Relaxed structures: TaNb3As2P2

A uniaxial stress strained TaNb3As2P2 along [010]. Positive strain is tensile. Indices refer to the conventional cell of the ordered crystal (Cm). The atoms and the rest of the lattice relaxed, so that the only stress is the imposed one.

TaNb3As2P2 (Cm), relaxed in PBE:
{"group": "Cm", "cell": {"a": 12.079, "b": 3.403, "c": 6.824, "beta": 106.24}, "sites": [["As", "2a", 0.1675, 0.5, 0.5852], ["As", "2a", 0.4179, 0.5, 0.459], ["Nb", "2a", 0.0006, 0.5, 0.2389], ["Nb", "2a", 0.2523, 0, 0.8841], ["Nb", "2a", 0.4995, 0, 0.762], ["P", "2a", 0.1675, 0.5, 0.0822], ["P", "2a", 0.4174, 0.5, 0.96], ["Ta", "2a", 0.2469, 0, 0.3632]]}

TaNb3As2P2 (Cm), -0.8% uniaxial strain along [010], relaxed in PBE:
{"group": "Cm", "cell": {"a": 12.104, "b": 3.376, "c": 6.847, "beta": 106.27}, "sites": [["As", "2a", 0.1672, 0.5, 0.5852], ["As", "2a", 0.418, 0.5, 0.459], ["Nb", "2a", 0.0009, 0.5, 0.239], ["Nb", "2a", 0.2522, 0, 0.8841], ["Nb", "2a", 0.4997, 0, 0.7621], ["P", "2a", 0.1672, 0.5, 0.0821], ["P", "2a", 0.4175, 0.5, 0.96], ["Ta", "2a", 0.2467, 0, 0.3632]]}

TaNb3As2P2 (Cm), -1.6% uniaxial strain along [010], relaxed in PBE:
{"group": "Cm", "cell": {"a": 12.131, "b": 3.349, "c": 6.871, "beta": 106.31}, "sites": [["As", "2a", 0.1669, 0.5, 0.5851], ["As", "2a", 0.4181, 0.5, 0.459], ["Nb", "2a", 0, 0.5, 0.7623], ["Nb", "2a", 0.0011, 0.5, 0.2391], ["Nb", "2a", 0.2522, 0, 0.8842], ["P", "2a", 0.167, 0.5, 0.0818], ["P", "2a", 0.4175, 0.5, 0.96], ["Ta", "2a", 0.2466, 0, 0.3633]]}

TaNb3As2P2 (Cm), -2.4% uniaxial strain along [010], relaxed in PBE:
{"group": "Cm", "cell": {"a": 12.165, "b": 3.322, "c": 6.89, "beta": 106.29}, "sites": [["As", "2a", 0.1666, 0.5, 0.5849], ["As", "2a", 0.4181, 0.5, 0.4591], ["Nb", "2a", 0.0005, 0.5, 0.7625], ["Nb", "2a", 0.0014, 0.5, 0.2392], ["Nb", "2a", 0.2521, 0, 0.8841], ["P", "2a", 0.1667, 0.5, 0.0816], ["P", "2a", 0.4175, 0.5, 0.96], ["Ta", "2a", 0.2465, 0, 0.3632]]}

TaNb3As2P2 (Cm), -2.4% uniaxial strain along [010], other dimensions held, relaxed in PBE:
{"group": "Cm", "cell": {"a": 12.079, "b": 3.322, "c": 6.824, "beta": 106.24}, "sites": [["As", "2a", 0.1668, 0.5, 0.585], ["As", "2a", 0.4182, 0.5, 0.4591], ["Nb", "2a", 0.0001, 0.5, 0.7621], ["Nb", "2a", 0.0012, 0.5, 0.2394], ["Nb", "2a", 0.2522, 0, 0.884], ["P", "2a", 0.1668, 0.5, 0.0816], ["P", "2a", 0.4174, 0.5, 0.96], ["Ta", "2a", 0.2468, 0, 0.3635]]}
